Relaxed structures: VAlO3

Films of VAlO3 with (100) faces were cut to different thicknesses. Each has the bulk's composition, and bare surfaces. Indices refer to the conventional cell of the ordered crystal (P21/m). The in-plane lattice was held at the bulk's, and all atoms relaxed.

VAlO3 (P21/m), spin-polarized, not the ground state, relaxed in PBEsol:
{"group": "P2_1/m", "cell": {"a": 5.017, "b": 3.051, "c": 7.144, "beta": 102.42}, "sites": [["Al", "2e", 0.141, 0.75, 0.1505], ["O", "2e", 0.0384, 0.25, 0.649], ["O", "2e", 0.2006, 0.25, 0.0448], ["O", "2e", 0.4559, 0.75, 0.3538], ["V", "2e", 0.2766, 0.75, 0.5794]]}

VAlO3 (P21/m), spin-polarized, not the ground state, relaxed in r2SCAN:
{"group": "P2_1/m", "cell": {"a": 5.031, "b": 3.12, "c": 7.095, "beta": 103.9}, "sites": [["Al", "2e", 0.1387, 0.75, 0.1539], ["O", "2e", 0.0391, 0.25, 0.6495], ["O", "2e", 0.196, 0.25, 0.0536], ["O", "2e", 0.4573, 0.75, 0.3572], ["V", "2e", 0.282, 0.75, 0.588]]}

VAlO3 (P21/m), spin-polarized, not the ground state, relaxed in r2SCAN+D3(BJ):
{"group": "P2_1/m", "cell": {"a": 5.014, "b": 3.108, "c": 7.045, "beta": 103.47}, "sites": [["Al", "2e", 0.141, 0.75, 0.153], ["O", "2e", 0.0378, 0.25, 0.6493], ["O", "2e", 0.1976, 0.25, 0.0507], ["O", "2e", 0.4578, 0.75, 0.356], ["V", "2e", 0.2812, 0.75, 0.5887]]}

The (100) surface of VAlO3 (P21/m), 4.9 Å film, spin-polarized, not the ground state, relaxed in HSE06:
10
Lattice="3.1233 0 0 0 7.1129 0 0 0 17.4663" pbc="T T F"
O 0.781 3.855 6.72
V 0.781 2.31 7.482
O 2.342 5.911 7.794
Al 0.781 5.124 8.017
O 2.342 1.503 8.279
O 0.781 3.457 9.187
Al 2.342 6.949 9.449
O 0.781 6.162 9.673
V 2.342 2.649 9.985
O 2.342 1.105 10.746

The (100) surface of VAlO3 (P21/m), 4.9 Å film, spin-polarized, not the ground state, relaxed in PBEsol:
10
Lattice="3.0507 0 0 0 7.1444 0 0 0 17.4663" pbc="T T F"
O 0.763 3.879 6.643
V 0.763 2.432 7.506
O 2.288 5.953 7.751
Al 0.763 5.149 8.029
O 2.288 1.401 8.341
O 0.763 3.581 9.126
Al 2.288 6.977 9.438
O 0.763 6.173 9.715
V 2.288 2.55 9.96
O 2.288 1.103 10.823

The (100) surface of VAlO3 (P21/m), 4.9 Å film, spin-polarized, not the ground state, relaxed in r2SCAN:
10
Lattice="3.1211 0 0 0 7.0958 0 0 0 17.4663" pbc="T T F"
O 0.78 3.836 6.707
V 0.78 2.286 7.464
O 2.341 5.888 7.79
Al 0.78 5.102 8.022
O 2.341 1.495 8.297
O 0.78 3.453 9.17
Al 2.341 6.941 9.445
O 0.78 6.156 9.676
V 2.341 2.662 10.002
O 2.341 1.112 10.759

The (100) surface of VAlO3 (P21/m), 4.9 Å film, spin-polarized, not the ground state, relaxed in r2SCAN+D3(BJ):
10
Lattice="3.1077 0 0 0 7.0443 0 0 0 17.4663" pbc="T T F"
O 0.777 3.802 6.695
V 0.777 2.258 7.46
O 2.331 5.856 7.783
Al 0.777 5.065 8.013
O 2.331 1.478 8.311
O 0.777 3.434 9.156
Al 2.331 6.891 9.454
O 0.777 6.1 9.683
V 2.331 2.654 10.006
O 2.331 1.109 10.772

The (100) surface of VAlO3 (P21/m), 9.8 Å film, spin-polarized, not the ground state, relaxed in HSE06:
20
Lattice="3.1233 0 0 0 7.1129 0 0 0 22.364" pbc="T T F"
O 0.781 3.906 6.669
V 0.781 2.44 7.575
O 2.342 6.006 7.745
Al 0.781 5.18 7.968
O 2.342 1.658 8.442
O 0.781 3.678 9.138
Al 2.342 7.085 9.303
O 0.781 6.369 9.635
V 2.342 2.925 10.231
O 2.342 1.036 10.853
O 0.781 2.847 11.511
V 0.781 0.958 12.133
O 2.342 4.627 12.729
Al 0.781 3.911 13.061
O 2.342 0.205 13.226
O 0.781 2.225 13.922
Al 2.342 5.816 14.396
O 0.781 4.99 14.619
V 2.342 1.443 14.789
O 2.342 7.09 15.695

The (100) surface of VAlO3 (P21/m), 9.8 Å film, spin-polarized, not the ground state, relaxed in PBEsol:
20
Lattice="3.0507 0 0 0 7.1444 0 0 0 22.364" pbc="T T F"
O 0.763 3.889 6.609
V 0.763 2.457 7.52
O 2.288 6.023 7.672
Al 0.763 5.183 7.938
O 2.288 1.529 8.477
O 0.763 3.652 9.07
Al 2.288 7.028 9.329
O 0.763 6.244 9.639
V 2.288 2.793 10.131
O 2.288 0.983 10.901
O 0.763 2.918 11.463
V 0.763 1.107 12.233
O 2.288 4.801 12.724
Al 0.763 4.017 13.035
O 2.288 0.248 13.294
O 0.763 2.371 13.887
Al 2.288 5.861 14.426
O 0.763 5.022 14.692
V 2.288 1.443 14.844
O 2.288 0.011 15.755

The (100) surface of VAlO3 (P21/m), 9.8 Å film, spin-polarized, not the ground state, relaxed in r2SCAN:
20
Lattice="3.1211 0 0 0 7.0958 0 0 0 22.364" pbc="T T F"
O 0.78 3.89 6.647
V 0.78 2.417 7.548
O 2.341 5.995 7.731
Al 0.78 5.168 7.959
O 2.341 1.658 8.451
O 0.78 3.671 9.111
Al 2.341 7.062 9.309
O 0.78 6.337 9.634
V 2.341 2.917 10.219
O 2.341 1.024 10.858
O 0.78 2.85 11.506
V 0.78 0.956 12.145
O 2.341 4.633 12.73
Al 0.78 3.907 13.055
O 2.341 0.203 13.253
O 0.78 2.216 13.913
Al 2.341 5.802 14.405
O 0.78 4.974 14.633
V 2.341 1.457 14.816
O 2.341 7.08 15.717

The (100) surface of VAlO3 (P21/m), 9.8 Å film, spin-polarized, not the ground state, relaxed in r2SCAN+D3(BJ):
20
Lattice="3.1077 0 0 0 7.0443 0 0 0 22.364" pbc="T T F"
O 0.777 3.841 6.637
V 0.777 2.368 7.538
O 2.331 5.948 7.728
Al 0.777 5.115 7.95
O 2.331 1.622 8.459
O 0.777 3.624 9.096
Al 2.331 6.988 9.325
O 0.777 6.254 9.645
V 2.331 2.89 10.209
O 2.331 1.004 10.865
O 0.777 2.841 11.499
V 0.777 0.955 12.155
O 2.331 4.636 12.719
Al 0.777 3.902 13.039
O 2.331 0.222 13.268
O 0.777 2.224 13.905
Al 2.331 5.775 14.414
O 0.777 4.942 14.636
V 2.331 1.477 14.826
O 2.331 0.004 15.727

The (100) surface of VAlO3 (P21/m), 14.7 Å film, spin-polarized, not the ground state, relaxed in HSE06:
30
Lattice="3.1233 0 0 0 7.1129 0 0 0 27.2617" pbc="T T F"
O 0.781 3.979 6.677
V 0.781 2.509 7.577
O 2.342 6.092 7.766
Al 0.781 5.265 7.974
O 2.342 1.731 8.479
O 0.781 3.757 9.121
Al 2.342 0.049 9.357
O 0.781 6.442 9.659
V 2.342 2.999 10.211
O 2.342 1.121 10.928
O 0.781 2.981 11.476
V 0.781 1.137 12.231
O 2.342 4.789 12.688
Al 0.781 4.015 13.014
O 2.342 0.404 13.384
O 0.781 2.403 13.878
Al 2.342 5.904 14.247
O 0.781 5.13 14.574
V 2.342 1.669 15.03
O 2.342 6.938 15.785
O 0.781 1.685 16.333
V 0.781 6.92 17.051
O 2.342 3.477 17.602
Al 0.781 2.757 17.905
O 2.342 6.162 18.14
O 0.781 1.075 18.783
Al 2.342 4.654 19.288
O 0.781 3.827 19.495
V 2.342 0.297 19.685
O 2.342 5.94 20.585

The (100) surface of VAlO3 (P21/m), 14.7 Å film, spin-polarized, not the ground state, relaxed in PBEsol:
30
Lattice="3.0507 0 0 0 7.1444 0 0 0 27.2617" pbc="T T F"
O 0.763 3.876 6.606
V 0.763 2.451 7.533
O 2.288 6.008 7.688
Al 0.763 5.17 7.939
O 2.288 1.498 8.481
O 0.763 3.644 9.068
Al 2.288 7.011 9.353
O 0.763 6.232 9.662
V 2.288 2.774 10.113
O 2.288 0.979 10.942
O 0.763 2.942 11.433
V 0.763 1.137 12.264
O 2.288 4.874 12.652
Al 0.763 4.055 12.959
O 2.288 0.395 13.419
O 0.763 2.424 13.843
Al 2.288 5.908 14.303
O 0.763 5.09 14.61
V 2.288 1.682 14.998
O 2.288 7.021 15.829
O 0.763 1.84 16.32
V 0.763 0.045 17.148
O 2.288 3.731 17.6
Al 0.763 2.952 17.908
O 2.288 6.32 18.193
O 0.763 1.321 18.781
Al 2.288 4.793 19.323
O 0.763 3.956 19.574
V 2.288 0.368 19.729
O 2.288 6.088 20.655

The (100) surface of VAlO3 (P21/m), 14.7 Å film, spin-polarized, not the ground state, relaxed in r2SCAN:
30
Lattice="3.1211 0 0 0 7.0958 0 0 0 27.2617" pbc="T T F"
O 0.78 3.95 6.645
V 0.78 2.473 7.539
O 2.341 6.066 7.742
Al 0.78 5.239 7.956
O 2.341 1.713 8.476
O 0.78 3.733 9.087
Al 2.341 0.029 9.353
O 0.78 6.396 9.649
V 2.341 2.977 10.191
O 2.341 1.095 10.922
O 0.78 2.97 11.462
V 0.78 1.123 12.232
O 2.341 4.79 12.679
Al 0.78 4.011 12.998
O 2.341 0.399 13.395
O 0.78 2.401 13.867
Al 2.341 5.885 14.263
O 0.78 5.105 14.583
V 2.341 1.677 15.03
O 2.341 6.926 15.799
O 0.78 1.705 16.34
V 0.78 6.918 17.071
O 2.341 3.5 17.613
Al 0.78 2.771 17.908
O 2.341 6.162 18.175
O 0.78 1.086 18.786
Al 2.341 4.656 19.306
O 0.78 3.83 19.519
V 2.341 0.327 19.723
O 2.341 5.946 20.617

The (100) surface of VAlO3 (P21/m), 14.7 Å film, spin-polarized, not the ground state, relaxed in r2SCAN+D3(BJ):
30
Lattice="3.1077 0 0 0 7.0443 0 0 0 27.2617" pbc="T T F"
O 0.777 3.888 6.639
V 0.777 2.41 7.532
O 2.331 6.005 7.743
Al 0.777 5.172 7.952
O 2.331 1.662 8.486
O 0.777 3.671 9.075
Al 2.331 7.036 9.372
O 0.777 6.298 9.665
V 2.331 2.935 10.184
O 2.331 1.061 10.929
O 0.777 2.943 11.458
V 0.777 1.1 12.238
O 2.331 4.773 12.672
Al 0.777 3.987 12.985
O 2.331 0.394 13.404
O 0.777 2.385 13.858
Al 2.331 5.836 14.276
O 0.777 5.051 14.59
V 2.331 1.68 15.024
O 2.331 6.88 15.804
O 0.777 1.719 16.333
V 0.777 6.889 17.077
O 2.331 3.526 17.597
Al 0.777 2.788 17.89
O 2.331 6.152 18.186
O 0.777 1.118 18.776
Al 2.331 4.651 19.31
O 0.777 3.819 19.519
V 2.331 0.369 19.73
O 2.331 5.936 20.623

The (100) surface of VAlO3 (P21/m), 19.6 Å film, spin-polarized, not the ground state, relaxed in HSE06:
40
Lattice="3.1233 0 0 0 7.1129 0 0 0 32.1594" pbc="T T F"
O 0.781 4.048 6.69
V 0.781 2.579 7.591
O 2.342 6.162 7.783
Al 0.781 5.334 7.988
O 2.342 1.801 8.496
O 0.781 3.828 9.133
Al 2.342 0.12 9.374
O 0.781 6.515 9.677
V 2.342 3.07 10.226
O 2.342 1.192 10.95
O 0.781 3.058 11.486
V 0.781 1.208 12.246
O 2.342 4.871 12.716
Al 0.781 4.1 13.026
O 2.342 0.467 13.417
O 0.781 2.475 13.869
Al 2.342 5.979 14.306
O 0.781 5.199 14.605
V 2.342 1.747 15.02
O 2.342 7.027 15.855
O 0.781 1.816 16.304
V 0.781 7.095 17.139
O 2.342 3.643 17.554
Al 0.781 2.864 17.854
O 2.342 6.367 18.291
O 0.781 1.263 18.742
Al 2.342 4.743 19.133
O 0.781 3.972 19.444
V 2.342 0.522 19.914
O 2.342 5.785 20.673
O 0.781 0.538 21.209
V 0.781 5.773 21.934
O 2.342 2.328 22.483
Al 0.781 1.61 22.786
O 2.342 5.015 23.026
O 0.781 7.042 23.663
Al 2.342 3.508 24.171
O 0.781 2.681 24.377
V 2.342 6.264 24.568
O 2.342 4.795 25.47

The (100) surface of VAlO3 (P21/m), 19.6 Å film, spin-polarized, not the ground state, relaxed in PBEsol:
40
Lattice="3.0507 0 0 0 7.1444 0 0 0 32.1594" pbc="T T F"
O 0.763 3.873 6.605
V 0.763 2.452 7.536
O 2.288 6.006 7.686
Al 0.763 5.169 7.937
O 2.288 1.496 8.48
O 0.763 3.643 9.069
Al 2.288 7.008 9.351
O 0.763 6.229 9.659
V 2.288 2.768 10.114
O 2.288 0.971 10.941
O 0.763 2.937 11.431
V 0.763 1.126 12.261
O 2.288 4.864 12.665
Al 0.763 4.047 12.963
O 2.288 0.369 13.424
O 0.763 2.411 13.83
Al 2.288 5.894 14.326
O 0.763 5.076 14.627
V 2.288 1.661 14.98
O 2.288 7.014 15.86
O 0.763 1.868 16.3
V 0.763 0.077 17.18
O 2.288 3.806 17.533
Al 0.763 2.988 17.833
O 2.288 6.471 18.33
O 0.763 1.368 18.735
Al 2.288 4.835 19.196
O 0.763 4.018 19.494
V 2.288 0.612 19.899
O 2.288 5.945 20.729
O 0.763 0.766 21.218
V 0.763 6.113 22.046
O 2.288 2.653 22.5
Al 0.763 1.873 22.808
O 2.288 5.239 23.091
O 0.763 0.242 23.679
Al 2.288 3.713 24.222
O 0.763 2.876 24.474
V 2.288 6.43 24.623
O 2.288 5.009 25.554

The (100) surface of VAlO3 (P21/m), 19.6 Å film, spin-polarized, not the ground state, relaxed in r2SCAN:
40
Lattice="3.1211 0 0 0 7.0958 0 0 0 32.1594" pbc="T T F"
O 0.78 4.022 6.652
V 0.78 2.546 7.548
O 2.341 6.139 7.752
Al 0.78 5.312 7.963
O 2.341 1.786 8.487
O 0.78 3.808 9.092
Al 2.341 0.101 9.363
O 0.78 6.47 9.659
V 2.341 3.049 10.199
O 2.341 1.164 10.936
O 0.78 3.042 11.464
V 0.78 1.186 12.237
O 2.341 4.865 12.698
Al 0.78 4.088 13.004
O 2.341 0.453 13.419
O 0.78 2.465 13.849
Al 2.341 5.95 14.312
O 0.78 5.165 14.606
V 2.341 1.744 15.013
O 2.341 7.002 15.859
O 0.78 1.82 16.3
V 0.78 7.077 17.147
O 2.341 3.656 17.553
Al 0.78 2.871 17.848
O 2.341 6.356 18.31
O 0.78 1.273 18.74
Al 2.341 4.733 19.155
O 0.78 3.957 19.461
V 2.341 0.539 19.923
O 2.341 5.78 20.695
O 0.78 0.561 21.223
V 0.78 5.772 21.96
O 2.341 2.352 22.5
Al 0.78 1.624 22.797
O 2.341 5.014 23.067
O 0.78 7.036 23.672
Al 2.341 3.51 24.196
O 0.78 2.682 24.408
V 2.341 6.275 24.612
O 2.341 4.799 25.508

The (100) surface of VAlO3 (P21/m), 19.6 Å film, spin-polarized, not the ground state, relaxed in r2SCAN+D3(BJ):
40
Lattice="3.1077 0 0 0 7.0443 0 0 0 32.1594" pbc="T T F"
O 0.777 3.948 6.648
V 0.777 2.471 7.543
O 2.331 6.065 7.755
Al 0.777 5.232 7.962
O 2.331 1.722 8.5
O 0.777 3.733 9.085
Al 2.331 0.052 9.383
O 0.777 6.36 9.678
V 2.331 2.994 10.196
O 2.331 1.118 10.945
O 0.777 3.001 11.464
V 0.777 1.15 12.245
O 2.331 4.833 12.694
Al 0.777 4.05 12.995
O 2.331 0.435 13.429
O 0.777 2.436 13.845
Al 2.331 5.888 14.325
O 0.777 5.097 14.616
V 2.331 1.732 15.01
O 2.331 6.942 15.862
O 0.777 1.816 16.297
V 0.777 7.026 17.149
O 2.331 3.66 17.543
Al 0.777 2.87 17.834
O 2.331 6.322 18.315
O 0.777 1.278 18.73
Al 2.331 4.707 19.164
O 0.777 3.925 19.466
V 2.331 0.563 19.914
O 2.331 5.756 20.695
O 0.777 0.595 21.214
V 0.777 5.763 21.963
O 2.331 2.398 22.481
Al 0.777 1.662 22.776
O 2.331 5.024 23.075
O 0.777 7.035 23.66
Al 2.331 3.525 24.197
O 0.777 2.692 24.405
V 2.331 6.286 24.616
O 2.331 4.809 25.511
